Relaxed structures: CdZn4Te5

In CdZn4Te5, every Zn atom was replaced by Be or Hg. Each began in the structure of CdZn4Te5, and the atoms and the lattice relaxed within its symmetry.

CdZn4Te5 (I-4m2), relaxed in r2SCAN (our DFT code):
{"group": "I-4m2", "cell": {"a": 4.377, "c": 31.144}, "sites": [["Cd", "2a", 0, 0, 0], ["Te", "2c", 0, 0.5, 0.25], ["Te", "4f", 0, 0.5, 0.0567], ["Te", "4f", 0, 0.5, 0.6532], ["Zn", "4e", 0, 0, 0.2016], ["Zn", "4e", 0, 0, 0.3952]]}

CdZn4Te5 (I-4m2), relaxed in vdW-DF-cx (SIESTA):
{"group": "I-4m2", "cell": {"a": 4.405, "c": 31.241}, "sites": [["Cd", "2a", 0, 0, 0], ["Te", "2c", 0, 0.5, 0.25], ["Te", "4f", 0, 0.5, 0.0559], ["Te", "4f", 0, 0.5, 0.6528], ["Zn", "4e", 0, 0, 0.2014], ["Zn", "4e", 0, 0, 0.396]]}

CdHg4Te5 (I-4m2), relaxed in r2SCAN (our DFT code):
{"group": "I-4m2", "cell": {"a": 4.661, "c": 32.666}, "sites": [["Cd", "2a", 0, 0, 0], ["Hg", "4e", 0, 0, 0.1999], ["Hg", "4e", 0, 0, 0.4001], ["Te", "2c", 0, 0.5, 0.25], ["Te", "4f", 0, 0.5, 0.0497], ["Te", "4f", 0, 0.5, 0.6499]]}

CdHg4Te5 (I-4m2), relaxed in vdW-DF-cx (SIESTA):
{"group": "I-4m2", "cell": {"a": 4.656, "c": 32.475}, "sites": [["Cd", "2a", 0, 0, 0], ["Hg", "4e", 0, 0, 0.2], ["Hg", "4e", 0, 0, 0.4004], ["Te", "2c", 0, 0.5, 0.25], ["Te", "4f", 0, 0.5, 0.0497], ["Te", "4f", 0, 0.5, 0.6499]]}
